Relaxed structures: Rb2KRhF6

Films of Rb2KRhF6 with (110) faces were cut to different thicknesses. Each has the bulk's composition, and bare surfaces. The in-plane lattice was held at the bulk's, and all atoms relaxed.

Rb2KRhF6 (Fm-3m), relaxed in r2SCAN+D3(BJ):
{"group": "Fm-3m", "cell": {"a": 8.859}, "sites": [["F", "24e", 0, 0, 0.2769], ["K", "4a", 0, 0, 0], ["Rb", "8c", 0.25, 0.25, 0.25], ["Rh", "4b", 0, 0, 0.5]]}

The (110) surface of Rb2KRhF6 (Fm-3m), 6.3 Å film, relaxed in HSE06:
20
Lattice="6.3443 0 0 0 8.9722 0 0 0 18.9313" pbc="T T F"
F 1.733 0 6.883
F 4.612 0 6.883
K 3.172 4.486 7.538
Rb 0 1.862 8.058
Rb 0 7.111 8.058
Rh 3.172 0 8.2
F 3.172 1.991 8.173
F 3.172 6.981 8.173
F 1.406 4.486 9.29
F 4.938 4.486 9.29
F 1.766 0 9.642
F 4.578 0 9.642
Rh 0 4.486 10.731
F 0 2.495 10.758
F 0 6.477 10.758
Rb 3.172 2.624 10.873
Rb 3.172 6.348 10.873
K 0 0 11.394
F 1.44 4.486 12.048
F 4.905 4.486 12.048

The (110) surface of Rb2KRhF6 (Fm-3m), 6.3 Å film, relaxed in PBEsol:
20
Lattice="6.2779 0 0 0 8.8782 0 0 0 18.9313" pbc="T T F"
F 1.698 0 6.891
F 4.579 0 6.891
K 3.139 4.439 7.523
Rb 0 1.834 8.1
Rb 0 7.044 8.1
Rh 3.139 0 8.213
F 3.139 1.992 8.173
F 3.139 6.886 8.173
F 1.412 4.439 9.277
F 4.866 4.439 9.277
F 1.727 0 9.655
F 4.551 0 9.655
Rh 0 4.439 10.718
F 0 2.447 10.758
Rb 3.139 2.605 10.831
Rb 3.139 6.273 10.831
F 0 6.432 10.758
K 0 0 11.408
F 1.441 4.439 12.04
F 4.837 4.439 12.04

The (110) surface of Rb2KRhF6 (Fm-3m), 6.3 Å film, relaxed in r2SCAN:
20
Lattice="6.2948 0 0 0 8.9022 0 0 0 18.9313" pbc="T T F"
F 1.703 0 6.876
F 4.591 0 6.876
K 3.147 4.451 7.498
Rb 0 1.852 8.093
Rb 0 7.05 8.093
Rh 3.147 0 8.2
F 3.147 1.999 8.162
F 3.147 6.903 8.162
F 1.415 4.451 9.28
F 4.88 4.451 9.28
F 1.732 0 9.651
F 4.562 0 9.651
Rh 0 4.451 10.731
F 0 2.452 10.769
Rb 3.147 2.599 10.838
Rb 3.147 6.303 10.838
F 0 6.45 10.769
K 0 0 11.433
F 1.444 4.451 12.056
F 4.851 4.451 12.056

The (110) surface of Rb2KRhF6 (Fm-3m), 9.4 Å film, relaxed in HSE06:
30
Lattice="6.3443 0 0 0 8.9722 0 0 0 22.0701" pbc="T T F"
F 1.702 0 6.638
F 4.643 0 6.638
Rh 3.172 0 7.925
Rb 0 1.845 7.889
K 3.172 4.486 7.853
Rb 0 7.127 7.889
F 3.172 1.991 7.971
F 3.172 6.981 7.971
F 1.748 0 9.318
F 4.597 0 9.318
F 1.383 4.486 9.61
F 4.962 4.486 9.61
K 0 0 11.035
Rb 3.172 2.215 11.035
F 0 2.514 11.035
Rh 0 4.486 11.035
F 0 6.459 11.035
Rb 3.172 6.758 11.035
F 1.383 4.486 12.46
F 4.962 4.486 12.46
F 1.748 0 12.752
F 4.597 0 12.752
Rh 3.172 0 14.145
F 3.172 1.991 14.099
F 3.172 6.981 14.099
Rb 0 1.845 14.181
K 3.172 4.486 14.218
Rb 0 7.127 14.181
F 1.702 0 15.433
F 4.643 0 15.433

The (110) surface of Rb2KRhF6 (Fm-3m), 9.4 Å film, relaxed in PBEsol:
30
Lattice="6.2779 0 0 0 8.8782 0 0 0 22.0701" pbc="T T F"
F 1.661 0 6.672
F 4.617 0 6.672
K 3.139 4.439 7.857
Rh 3.139 0 7.959
Rb 0 1.822 7.954
F 3.139 1.99 8.005
F 3.139 6.888 8.005
Rb 0 7.056 7.954
F 1.714 0 9.351
F 4.564 0 9.351
F 1.38 4.439 9.605
F 4.898 4.439 9.605
K 0 0 11.035
Rb 3.139 2.198 11.035
F 0 2.465 11.035
Rh 0 4.439 11.035
F 0 6.413 11.035
Rb 3.139 6.681 11.035
F 1.38 4.439 12.465
F 4.898 4.439 12.465
F 1.714 0 12.719
F 4.564 0 12.719
Rh 3.139 0 14.111
Rb 0 1.822 14.116
F 3.139 1.99 14.065
F 3.139 6.888 14.065
Rb 0 7.056 14.116
K 3.139 4.439 14.213
F 1.661 0 15.398
F 4.617 0 15.398

The (110) surface of Rb2KRhF6 (Fm-3m), 9.4 Å film, relaxed in r2SCAN:
30
Lattice="6.2948 0 0 0 8.9022 0 0 0 22.0701" pbc="T T F"
F 1.663 0 6.666
F 4.631 0 6.666
K 3.147 4.451 7.814
Rh 3.147 0 7.953
Rb 0 1.85 7.974
F 3.147 1.997 8.008
F 3.147 6.905 8.008
Rb 0 7.052 7.974
F 1.727 0 9.357
F 4.568 0 9.357
F 1.385 4.451 9.599
F 4.909 4.451 9.599
K 0 0 11.035
Rb 3.147 2.206 11.035
F 0 2.472 11.035
Rh 0 4.451 11.035
F 0 6.43 11.035
Rb 3.147 6.696 11.035
F 1.385 4.451 12.472
F 4.909 4.451 12.472
F 1.727 0 12.714
F 4.568 0 12.714
Rh 3.147 0 14.117
Rb 0 1.85 14.096
F 3.147 1.997 14.062
F 3.147 6.905 14.062
Rb 0 7.052 14.096
K 3.147 4.451 14.256
F 1.663 0 15.404
F 4.631 0 15.404

The (110) surface of Rb2KRhF6 (Fm-3m), 12.6 Å film, relaxed in HSE06:
40
Lattice="6.3443 0 0 0 8.9722 0 0 0 25.2089" pbc="T T F"
F 1.718 0 6.717
F 4.626 0 6.717
K 3.172 4.486 7.591
Rh 3.172 0 8.018
Rb 0 1.848 7.961
F 3.172 1.991 8.036
F 3.172 6.981 8.036
Rb 0 7.124 7.961
F 1.384 4.486 9.334
F 4.96 4.486 9.334
F 1.753 0 9.435
F 4.591 0 9.435
F 0 2.509 10.778
Rh 0 4.486 10.756
F 0 6.463 10.778
Rb 3.172 2.28 10.871
Rb 3.172 6.693 10.871
K 0 0 11.262
F 1.408 4.486 12.142
F 4.937 4.486 12.142
F 1.765 0 13.067
F 4.58 0 13.067
K 3.172 4.486 13.947
Rb 0 2.207 14.338
Rb 0 6.766 14.338
F 3.172 1.977 14.431
F 3.172 6.995 14.431
Rh 3.172 0 14.453
F 1.419 4.486 15.774
F 4.925 4.486 15.774
F 1.788 0 15.875
F 4.556 0 15.875
F 0 2.495 17.173
Rb 3.172 2.638 17.248
Rh 0 4.486 17.191
Rb 3.172 6.335 17.248
F 0 6.477 17.173
K 0 0 17.618
F 1.454 4.486 18.492
F 4.89 4.486 18.492

The (110) surface of Rb2KRhF6 (Fm-3m), 12.6 Å film, relaxed in PBEsol:
40
Lattice="6.2779 0 0 0 8.8782 0 0 0 25.2089" pbc="T T F"
F 1.683 0 6.752
F 4.595 0 6.752
K 3.139 4.439 7.575
Rb 0 1.822 8.019
Rb 0 7.056 8.019
Rh 3.139 0 8.058
F 3.139 1.992 8.063
F 3.139 6.886 8.063
F 1.389 4.439 9.315
F 4.889 4.439 9.315
F 1.714 0 9.475
F 4.564 0 9.475
Rh 0 4.439 10.738
Rb 3.139 2.285 10.838
F 0 2.46 10.766
F 0 6.418 10.766
Rb 3.139 6.593 10.838
K 0 0 11.296
F 1.411 4.439 12.123
F 4.867 4.439 12.123
F 1.728 0 13.086
F 4.55 0 13.086
K 3.139 4.439 13.913
F 3.139 1.979 14.443
Rb 0 2.154 14.371
Rb 0 6.724 14.371
F 3.139 6.899 14.443
Rh 3.139 0 14.47
F 1.425 4.439 15.734
F 4.853 4.439 15.734
F 1.75 0 15.894
F 4.528 0 15.894
F 0 2.447 17.145
F 0 6.431 17.145
Rb 3.139 2.617 17.19
Rh 0 4.439 17.151
Rb 3.139 6.261 17.19
K 0 0 17.634
F 1.456 4.439 18.457
F 4.822 4.439 18.457

The (110) surface of Rb2KRhF6 (Fm-3m), 12.6 Å film, relaxed in r2SCAN:
40
Lattice="6.2948 0 0 0 8.9022 0 0 0 25.2089" pbc="T T F"
F 1.686 0 6.748
F 4.609 0 6.748
K 3.147 4.451 7.57
Rb 0 1.847 8.025
Rb 0 7.055 8.025
Rh 3.147 0 8.055
F 3.147 1.999 8.075
F 3.147 6.904 8.075
F 1.392 4.451 9.336
F 4.903 4.451 9.336
F 1.724 0 9.48
F 4.571 0 9.48
F 0 2.467 10.8
Rh 0 4.451 10.764
F 0 6.435 10.8
Rb 3.147 2.262 10.897
Rb 3.147 6.64 10.897
K 0 0 11.281
F 1.405 4.451 12.16
F 4.89 4.451 12.16
F 1.742 0 13.049
F 4.553 0 13.049
K 3.147 4.451 13.928
Rb 0 2.189 14.312
Rb 0 6.713 14.312
Rh 3.147 0 14.445
F 3.147 1.984 14.409
F 3.147 6.918 14.409
F 1.424 4.451 15.729
F 4.871 4.451 15.729
F 1.755 0 15.873
F 4.539 0 15.873
F 0 2.452 17.134
F 0 6.45 17.134
Rb 3.147 2.604 17.184
Rh 0 4.451 17.154
Rb 3.147 6.298 17.184
K 0 0 17.639
F 1.461 4.451 18.461
F 4.833 4.451 18.461

The (110) surface of Rb2KRhF6 (Fm-3m), 12.6 Å film, relaxed in r2SCAN+D3(BJ):
40
Lattice="6.2645 0 0 0 8.8594 0 0 0 25.2089" pbc="T T F"
F 1.673 0 6.764
F 4.592 0 6.764
K 3.132 4.43 7.576
Rb 0 1.848 8.048
Rb 0 7.011 8.048
Rh 3.132 0 8.073
F 3.132 1.996 8.096
F 3.132 6.863 8.096
F 1.389 4.43 9.348
F 4.875 4.43 9.348
F 1.714 0 9.498
F 4.551 0 9.498
F 0 2.449 10.818
Rh 0 4.43 10.777
F 0 6.41 10.818
Rb 3.132 2.242 10.923
Rb 3.132 6.617 10.923
K 0 0 11.286
F 1.398 4.43 12.175
F 4.866 4.43 12.175
F 1.734 0 13.034
F 4.531 0 13.034
K 3.132 4.43 13.923
Rb 0 2.187 14.286
Rb 0 6.672 14.286
Rh 3.132 0 14.432
F 3.132 1.981 14.391
F 3.132 6.879 14.391
F 1.419 4.43 15.711
F 4.846 4.43 15.711
F 1.743 0 15.861
F 4.522 0 15.861
F 0 2.434 17.113
Rh 0 4.43 17.136
F 0 6.426 17.113
Rb 3.132 2.582 17.161
Rb 3.132 6.278 17.161
K 0 0 17.633
F 1.459 4.43 18.445
F 4.805 4.43 18.445
